Relaxed structures: K2MnV2O7

In K2MnV2O7, one V atom in 4 was replaced by Ti or Zr. All runs used one cell of 24 atoms, in which the atoms and the lattice relaxed.

Ti substituting for V in K2MnV2O7 (P-421m), 1 in 4, spin-polarized, relaxed in PBEsol (VASP):
24
Lattice="0.0119 0.0212 5.4985 8.5629 0.0027 0.0186 0.0026 8.6114 0.0332" pbc="T T T"
V 5.472 1.23 0.187
V 3.105 7.405 0.226
O 4.244 0.058 0.797
O 7.053 0.766 0.762
O 1.485 7.742 0.772
O 5.087 2.744 0.871
O 3.596 5.932 0.936
O 7.218 5.468 1.481
O 1.244 3.149 1.601
K 7.234 2.969 2.685
K 2.925 1.525 2.846
K 1.501 5.549 2.754
K 5.637 7.206 2.82
O 5.462 1.302 4.036
O 3.179 7.347 4.077
O 2.767 3.62 4.6
O 5.813 5.122 4.605
O 8.487 4.352 4.729
O 0.811 1.422 4.753
O 7.745 7.122 4.763
V 7.314 5.52 5.327
Ti 1.215 3.122 5.378
Mn 4.269 4.339 5.515
Mn 8.576 8.6 5.527

Zr substituting for V in K2MnV2O7 (P-421m), 1 in 4, spin-polarized, relaxed in PBEsol (VASP):
24
Lattice="-0.0277 -0.0497 5.5657 8.7278 -0.0079 -0.044 -0.0072 8.5835 -0.0784" pbc="T T T"
Mn 8.674 8.541 -0.064
Mn 4.462 4.294 -0.041
V 3.105 7.384 0.096
V 5.568 1.168 0.168
O 5.347 2.822 0.69
O 3.58 5.798 0.661
O 4.26 0.065 0.779
O 1.574 7.742 0.768
O 7.028 0.62 0.87
O 7.552 5.789 1.308
O 1.134 3.065 1.769
K 1.225 5.724 2.656
K 5.729 7.203 2.705
K 7.447 2.643 2.767
K 2.783 1.281 2.888
O 3.025 7.355 4.013
O 5.608 1.032 4.088
O 7.867 7.042 4.435
O 0.628 1.376 4.641
O 8.604 4.387 4.645
O 5.842 5.144 4.71
O 3.049 3.36 4.823
V 7.453 5.583 5.226
Zr 1.188 3.047 5.461
